Tetragonal BeCdGe2P4 from first principles

The starting structure is a calculated one from the Open Quantum Materials Database.

r2SCAN: meta-GGA DFT (our DFT code), gave the structure
G0W0@PBE: many-body GW (VASP), at the r2SCAN geometry
PBEsol: plane-wave DFT (our DFT code), relaxed for itself
MACE-MPA-0: machine-learned potential, relaxed for itself

Computing times, on virtual CPUs of a shared AMD EPYC server
Method | k-points | One run
r2SCAN (our DFT code) | 9×9×9 | 2.4 min on 1 CPU
PBEsol (our DFT code) | 9×9×9 | 73 s on 1 CPU
r2SCAN+D3(BJ) (VASP) | 9×9×9 | not given
MS0 (VASP) | 9×9×9 | not given
HSE06 (our DFT code) | 9×9×9 | 90 s on 12 CPUs
HISS (our DFT code) | 9×9×9 | 95 s on 12 CPUs
G0W0@PBE (VASP) | 4×4×4 | not given
MACE-MPA-0 | n/a | under 1 s on 1 CPU
One run is the wall time to compute the 8-atom cell from scratch, at fixed geometry with those k-points, plus any analysis of its bands, orbitals and charges, which differs between methods.

The G0W0@PBE gap is rough, as its basis and k-mesh aren't fully converged. The formation energy's elemental references include orthorhombic P.

The crystal is tetragonal (I-4). Its primitive cell in fractional coordinates:
a, b, c = 6.606, 6.606, 6.606 Å; α, β, γ = 131.34°, 131.34°, 71.27°
Be 0 0 0
P 0.6607 0.1391 0.0291
P 0.8609 0.89 0.5215
P 0.11 0.6315 0.9709
P 0.3685 0.3393 0.4785
Ge 0.5 0.5 0
Ge 0.75 0.25 0.5
Cd 0.25 0.75 0.5

Be has 4 P at 2.22 Å; Cd has 4 P at 2.50 Å; Ge has 4 P at 2.32 to 2.36 Å.

Property | Method and value
Band gap (eV) | r2SCAN gives 1.25, G0W0@PBE gives 1.69, PBEsol gives 0.89
Formation energy (eV/atom) | r2SCAN gives −0.213, PBEsol gives −0.154, MACE-MPA-0 gives −0.150
Volume per atom (Å³) | r2SCAN gives 19.88, PBEsol gives 19.60, MACE-MPA-0 gives 20.32
Bulk modulus (GPa) | MACE-MPA-0 gives 67
Harmonic-mean electron mass (m_e) | r2SCAN gives 0.269
Harmonic-mean hole mass (m_e) | r2SCAN gives 0.25

In r2SCAN the gap is indirect; the valence edge is mainly P p; the conduction edge is mainly P p and Ge s. The hybrid HISS in our DFT code disagrees on the harmonic-mean electron mass, giving 0.451 m_e.

At 0 K, r2SCAN finds no imaginary vibration at the zone centre.